Relaxed structures: Ru7Rh2Pt5

The amount of Fe in Ru7Rh2Pt5 was varied, by putting it in place of one Rh atom (next to 3 Pt, 6 Rh and 3 Ru) in cells of 42 and 28 atoms. In each cell the atoms and the lattice relaxed.

Ru7Rh2Pt5 (P3m1), relaxed in r2SCAN:
{"group": "P3m1", "cell": {"a": 2.726, "c": 30.954}, "sites": [["Pt", "1b", "1/3", "2/3", 0.1755], ["Pt", "1b", "1/3", "2/3", 0.4656], ["Pt", "1b", "1/3", "2/3", 0.7571], ["Pt", "1c", "2/3", "1/3", 0.3874], ["Pt", "1c", "2/3", "1/3", 0.6791], ["Rh", "1b", "1/3", "2/3", 0.6047], ["Rh", "1c", "2/3", "1/3", 0.9657], ["Ru", "1b", "1/3", "2/3", 0.0362], ["Ru", "1b", "1/3", "2/3", 0.3145], ["Ru", "1b", "1/3", "2/3", 0.8955], ["Ru", "1c", "2/3", "1/3", 0.1019], ["Ru", "1c", "2/3", "1/3", 0.2494], ["Ru", "1c", "2/3", "1/3", 0.5378], ["Ru", "1c", "2/3", "1/3", 0.8297]]}

Fe substituting for Rh (next to 3 Pt, 6 Rh and 3 Ru) in Ru7Rh2Pt5 (P3m1), 16.7% Fe, spin-polarized, relaxed in r2SCAN:
{"group": "P31m", "cell": {"a": 4.722, "c": 30.887}, "sites": [["Fe", "1a", 0, 0, 0.6059], ["Pt", "1a", 0, 0, 0.1756], ["Pt", "1a", 0, 0, 0.4666], ["Pt", "1a", 0, 0, 0.7558], ["Pt", "2b", "1/3", "2/3", 0.1756], ["Pt", "2b", "1/3", "2/3", 0.4664], ["Pt", "2b", "1/3", "2/3", 0.7566], ["Pt", "3c", 0, 0.3334, 0.6777], ["Pt", "3c", 0, 0.3336, 0.388], ["Rh", "2b", "1/3", "2/3", 0.6048], ["Rh", "3c", 0, 0.3335, 0.9654], ["Ru", "1a", 0, 0, 0.0357], ["Ru", "1a", 0, 0, 0.3147], ["Ru", "1a", 0, 0, 0.8954], ["Ru", "2b", "1/3", "2/3", 0.0357], ["Ru", "2b", "1/3", "2/3", 0.3148], ["Ru", "2b", "1/3", "2/3", 0.8952], ["Ru", "3c", 0, 0.3288, 0.5388], ["Ru", "3c", 0, 0.332, 0.8294], ["Ru", "3c", 0, 0.3333, 0.1019], ["Ru", "3c", 0, 0.3334, 0.2496]]}

Fe substituting for Rh (next to 3 Pt, 6 Rh and 3 Ru) in Ru7Rh2Pt5 (P3m1), 16.7% Fe, spin-polarized, relaxed in PBEsol:
{"group": "P31m", "cell": {"a": 4.699, "c": 30.677}, "sites": [["Fe", "1a", 0, 0, 0.3951], ["Pt", "1a", 0, 0, 0.2447], ["Pt", "1a", 0, 0, 0.5334], ["Pt", "1a", 0, 0, 0.8241], ["Pt", "2b", "1/3", "2/3", 0.2442], ["Pt", "2b", "1/3", "2/3", 0.5334], ["Pt", "2b", "1/3", "2/3", 0.8241], ["Pt", "3c", 0, 0.3322, 0.3224], ["Pt", "3c", 0, 0.3336, 0.6115], ["Rh", "2b", "1/3", "2/3", 0.3949], ["Rh", "3c", 0, 0.3335, 0.0348], ["Ru", "1a", 0, 0, 0.1049], ["Ru", "1a", 0, 0, 0.6846], ["Ru", "1a", 0, 0, 0.9644], ["Ru", "2b", "1/3", "2/3", 0.105], ["Ru", "2b", "1/3", "2/3", 0.6846], ["Ru", "2b", "1/3", "2/3", 0.9645], ["Ru", "3c", 0, 0.3284, 0.461], ["Ru", "3c", 0, 0.3324, 0.1714], ["Ru", "3c", 0, 0.3333, 0.8978], ["Ru", "3c", 0, 0.3334, 0.7503]]}

Fe substituting for Rh (next to 3 Pt, 6 Rh and 3 Ru) in Ru7Rh2Pt5 (P3m1), 25% Fe, spin-polarized, relaxed in r2SCAN:
28
Lattice="2.7235 0 0 -1.3617 2.3586 0 0 0 61.8211" pbc="T T T"
Ru 0 1.572 1.152
Ru 1.362 0.786 3.188
Pt 0 1.572 5.469
Ru 1.362 0.786 7.76
Ru 0 1.572 9.773
Pt 1.362 0.786 12.031
Pt 0 1.572 14.455
Ru 1.362 0.786 16.693
Fe 0 1.572 18.739
Pt 1.362 0.786 20.868
Pt 0 1.572 23.335
Ru 1.362 0.786 25.595
Ru 0 1.572 27.624
Rh 1.362 0.786 29.801
Ru 0 1.572 31.982
Ru 1.362 0.786 34.017
Pt 0 1.572 36.299
Ru 1.362 0.786 38.588
Ru 0 1.572 40.603
Pt 1.362 0.786 42.864
Pt 0 1.572 45.29
Ru 1.362 0.786 47.528
Rh 0 1.572 49.603
Pt 1.362 0.786 51.911
Pt 0 1.572 54.331
Ru 1.362 0.786 56.583
Ru 0 1.572 58.618
Rh 1.362 0.786 60.793

Fe substituting for Rh (next to 3 Pt, 6 Rh and 3 Ru) in Ru7Rh2Pt5 (P3m1), 25% Fe, spin-polarized, relaxed in PBEsol:
28
Lattice="2.7104 0 0 -1.3552 2.3473 0 0 0 61.307" pbc="T T T"
Ru 0 1.565 1.171
Ru 1.355 0.782 3.207
Pt 0 1.565 5.47
Ru 1.355 0.782 7.74
Ru 0 1.565 9.755
Pt 1.355 0.782 11.995
Pt 0 1.565 14.393
Ru 1.355 0.782 16.626
Fe 0 1.565 18.559
Pt 1.355 0.782 20.647
Pt 0 1.565 23.07
Ru 1.355 0.782 25.312
Ru 0 1.565 27.341
Rh 1.355 0.782 29.505
Ru 0 1.565 31.673
Ru 1.355 0.782 33.709
Pt 0 1.565 35.972
Ru 1.355 0.782 38.241
Ru 0 1.565 40.258
Pt 1.355 0.782 42.501
Pt 0 1.565 44.9
Ru 1.355 0.782 47.123
Rh 0 1.565 49.198
Pt 1.355 0.782 51.485
Pt 0 1.565 53.877
Ru 1.355 0.782 56.113
Ru 0 1.565 58.148
Rh 1.355 0.782 60.31
